Crystal record: BaPbMnZn2As2O2 (I4mm)

BaPbMnZn2As2O2 was modelled from BaSrMnZn2As2O2 (I4mm) by replacing Sr by Pb.

Structure relaxed by r2SCAN in the program VASP. Relaxed separately: PBEsol (VASP) and the machine-learned potential SevenNet-0.

Computing times, on virtual CPUs of a shared Intel Xeon server
Method | k-points | One run
r2SCAN (VASP) | 8×8×8 | not given
r2SCAN (GPAW) | 8×8×8 | 54 min on 8 CPUs
PBEsol (VASP) | 8×8×8 | not given
MS-PBEl (VASP) | 8×8×8 | not given
HSE06 (VASP) | 5×5×5 | not given
SevenNet-0 | n/a | under 1 s on 1 CPU
PBEsol+DMFT (w2dynamics) | 8×8×8 | not given
One run is the wall time to compute the 9-atom cell from scratch, at fixed geometry with those k-points, plus any analysis of its bands, orbitals and charges, which differs between methods. DMFT's k-points and times are for primitive cells, which can have fewer atoms, and one run covers its bands and all the iterations of its loop.

The formation energy's elemental references include antiferromagnetic fcc Mn. The density of states is a broadened average over interpolated bands, and can be 20% or more from the value at the Fermi level itself. The spins were started parallel, and another order may lie lower. A review of the runs doubts the spin moment per atom from HSE06 (VASP), as the k-mesh, or the interpolation on it, may be too coarse.

{"space_group": "I4mm (No. 107)", "abc_angstrom": [4.183, 4.183, 19.196], "angles": [90, 90, 90], "sites": [["O", "4b", 0, 0.5, 0.4038], ["Mn", "2a", 0, 0, 0.3938], ["Zn", "4b", 0, 0.5, 0.1648], ["As", "2a", 0, 0, 0.5876], ["As", "2a", 0, 0, 0.2423], ["Pb", "2a", 0, 0, 0.8207], ["Ba", "2a", 0, 0, 0.9994]]}

At 0 K, SevenNet-0 finds it unstable, with imaginary vibration at the zone centre (down to 45i cm⁻¹).

Method | Formation energy (eV/atom) | Spin moment per atom (μB) | Volume per atom (Å³) | Density of states at E_F (states/eV per atom)
r2SCAN | −1.173 | 0.54 | 18.66 | 0.07
PBEsol | −0.952 | 0.49 | 17.91 | 0.26
SevenNet-0 | n/a | n/a | 19.48 | n/a

It has no band gap in r2SCAN. Dynamical mean-field theory (PBEsol+DMFT in w2dynamics; U = 6.8 eV and J = 0.76 eV on Mn d; a static U of 2 eV on As p and 8 eV on O p) describes the paramagnet at 600 K. Such results depend on U and J, and a gap is typically 0.6 eV off. The paramagnet is an insulator, whose states are 9% Mn d just below the gap and 2% just above. It has a gap of about 1.0 eV and unscreened d moments of up to 4.7 μB.